Relaxed structures: InGaAlN3

The amount of S in strained InGaAlN3 was varied, by putting it in place of one N atom (next to 3 Ga and 3 In) in cells of 24 and 12 atoms. In each cell the atoms and the lattice normal to the strained plane relaxed.

InGaAlN3 (Cm), under +1.5% of biaxial strain in the (11-20) plane, relaxed in PBE (VASP):
{"group": "Cm", "cell": {"a": 5.408, "b": 3.053, "c": 7.723, "beta": 90.0}, "sites": [["Al", "2a", 0.165, 0.5, 0.1581], ["Ga", "2a", 0.3378, 0, 0.8438], ["In", "2a", 0.4997, 0.5, 0.4966], ["N", "2a", 0.1721, 0.5, 0.6881], ["N", "2a", 0.3277, 0, 0.3041], ["N", "2a", 0.4977, 0.5, 0.0093]]}

S substituting for N (next to 3 Ga and 3 In) in InGaAlN3 (Cm), under +1.5% of biaxial strain in the (11-20) plane, 8.33% S, relaxed in PBE (VASP):
24
Lattice="0 0 6.3177 0 -5.4081 3.1589 7.7225 0 -3.1589" pbc="T T T"
Ga 6.614 -1.05 -1.579
Ga 6.605 -3.571 -0.142
N 5.33 -1.814 -0.009
In 3.727 -0.028 0.077
S 5.334 -4.507 1.579
N 0.104 -2.717 1.579
In 3.695 -2.633 1.579
N 2.282 -0.888 1.579
Ga 6.449 -0.946 1.579
N 0.121 -5.4 3.137
In 3.727 -0.028 3.082
N 2.327 -3.58 3.179
Al 1.223 -1.785 3.246
N 5.33 -1.814 3.168
Ga 6.605 -3.571 3.301
Al 1.16 -4.47 4.738
N 5.324 -4.524 4.738
N 0.104 -2.657 4.738
In 3.881 -2.701 4.738
N 2.363 -0.895 4.738
Al 1.223 -1.785 6.23
N 0.121 -5.4 6.34
N 2.327 -3.58 6.298
Al 1.249 -4.551 7.897

S substituting for N (next to 3 Ga and 3 In) in InGaAlN3 (Cm), under +1.5% of biaxial strain in the (11-20) plane, 16.7% S, relaxed in PBE (VASP):
12
Lattice="0 0 -3.2237 0 2.7041 -1.6118 15.445 0 0" pbc="T T T"
N 7.646 0.067 -3.224
In 11.177 0.083 -3.224
Ga 14.627 1.717 -3.224
N 2.496 1.779 -3.224
Ga 6.428 1.798 -3.224
N 9.785 1.924 -3.224
Al 1.467 0.859 -1.612
N 5.289 0.871 -1.612
S 13.063 0.867 -1.612
Al 8.708 0.978 -1.612
N 0.343 2.597 -1.612
In 3.92 2.685 -1.612
